Computed properties of Bi2ScFeO6 (Cm)

This crystal was built from Bi2RuFeO6 (Cm; itself made from BiFeO3 by substitution) by replacing Ru by Sc.

Structure relaxed by PBE in the program VASP. Also run on that structure: revTPSS (VASP). Relaxed separately: the machine-learned potential MACE-MPA-0.

Computing times, on virtual CPUs of a shared server
Method | k-points | One run
PBE (VASP) | 7×7×4 | 3.9 min on 8 CPUs
revTPSS (VASP) | 7×7×4 | 10 min on 6 CPUs
MACE-MPA-0 | n/a | under 1 s on 1 CPU
One run is the wall time to compute the 10-atom cell from scratch, at fixed geometry with those k-points, plus any analysis of its bands, orbitals and charges, which differs between methods.

A machine-learned potential finds that this structure, once disturbed, distorts and gains at least 34 meV per atom. Spin-orbit coupling is left out of the properties listed below, though the crystal holds Bi. The spins were started parallel, and another order may lie lower.

The crystal is monoclinic (Cm). Its primitive cell in fractional coordinates:
a, b, c = 4.354, 4.354, 7.813 Å; α, β, γ = 91.14°, 91.14°, 85.96°
O 0.1056 0.5701 0.4555
O 0.5701 0.1056 0.4555
O 0.1063 0.1063 0.2087
O 0.1209 0.5905 0.9628
O 0.5905 0.1209 0.9628
O 0.1076 0.1076 0.7294
Fe 0.0198 0.0198 0.9713
Sc 0.0365 0.0365 0.4703
Bi 0.4436 0.4436 0.2499
Bi 0.4449 0.4449 0.7609

Property | Method and value
Band gap (eV) | PBE gives 0.67, revTPSS gives 0.98
Formation energy (eV/atom) | PBE gives −1.746
Spin moment per atom (μB) | PBE gives 0.50, revTPSS gives 0.50
Volume per atom (Å³) | PBE gives 14.77, MACE-MPA-0 gives 14.62
Harmonic-mean hole mass (m_e) | PBE gives 1.99

In PBE the valence edge is mainly O p and Fe d; the conduction edge is mainly Fe d. In Quantum ESPRESSO, PBE gives a band gap of 0.91 eV.

A sample of this composition has been made, with a cell that fits Ima2 (Khalyavin et al., 2014).

At 0 K, MACE-MPA-0 finds it unstable against strain.